Relaxed structures: MgPbSn2O6

In MgPbSn2O6, one O atom in 18 (3-fold site) was replaced by N or Cl. All runs used one cell of 30 atoms, in which the atoms and the lattice relaxed.

N substituting for O (3-fold site) in MgPbSn2O6 (R3), 1 in 18, spin-polarized, relaxed in PBE (VASP):
30
Lattice="2.7665 4.8034 0.033 2.7998 -4.8226 -0.0076 -0.0688 -0.0633 -14.99" pbc="T T T"
Mg 2.709 -1.699 -14.618
O 1.833 -0.017 -13.6
O 4.455 1.517 -13.572
O 1.792 3.015 -13.586
Sn 5.476 -0.114 -12.722
Sn 2.691 1.501 -12.331
O 3.905 0.17 -11.269
O 0.933 1.111 -11.282
O 3.224 3.221 -11.274
Pb 2.682 -1.729 -10.468
Mg -0.009 -0.031 -9.572
N 1.959 -3.099 -8.656
O 4.536 -1.567 -8.615
O 1.851 -0.088 -8.615
Sn 2.779 1.611 -7.747
Sn 2.774 -1.625 -7.295
O 3.213 0.096 -6.269
O 1.287 1.975 -6.25
O 3.838 2.713 -6.175
Pb -0.005 -0.005 -5.671
Mg 2.779 1.601 -4.635
O 1.766 0.03 -3.591
O 4.641 1.488 -3.566
O 1.908 3.26 -3.577
Sn 2.776 -1.618 -2.724
Sn -0.008 -0.008 -2.337
O 3.201 -3.121 -1.257
O 1.263 -1.236 -1.262
O 3.858 -0.518 -1.242
Pb 2.756 1.574 -0.678

Cl substituting for O (3-fold site) in MgPbSn2O6 (R3), 1 in 18, relaxed in PBE (VASP):
30
Lattice="2.8342 4.8775 0.002 2.8561 -4.89 -0.1627 0.4391 -0.2579 -15.3087" pbc="T T T"
Mg 3.386 -1.948 -15.072
O 2.363 -3.551 -14.071
O 2.543 -0.27 -14.017
O 2.478 2.813 -13.984
Sn 0.592 -0.341 -13.144
Sn 3.445 1.265 -12.749
O 4.772 -0.029 -11.783
O 1.714 0.784 -11.67
O 3.868 2.998 -11.684
Pb 3.583 -2.025 -11.143
Mg 0.596 -0.56 -10.121
O 4.995 -1.765 -9.198
Cl 4.916 1.303 -8.966
O 1.985 -0.077 -8.715
Sn 2.62 1.677 -7.737
Sn 2.732 -1.453 -7.318
O 4.098 -2.744 -6.416
O 3.851 2.784 -6.412
O 3.145 0.242 -6.233
Pb 5.6 0.059 -5.744
Mg 2.811 1.658 -4.603
O 4.825 -1.53 -3.783
O 1.766 0.065 -3.652
O 4.758 1.54 -3.737
Sn 2.861 -1.615 -2.853
Sn 5.72 -0.012 -2.465
O 3.338 -3.153 -1.432
O 4.003 -0.518 -1.411
O 1.367 -1.268 -1.342
Pb 2.903 1.6 -0.747
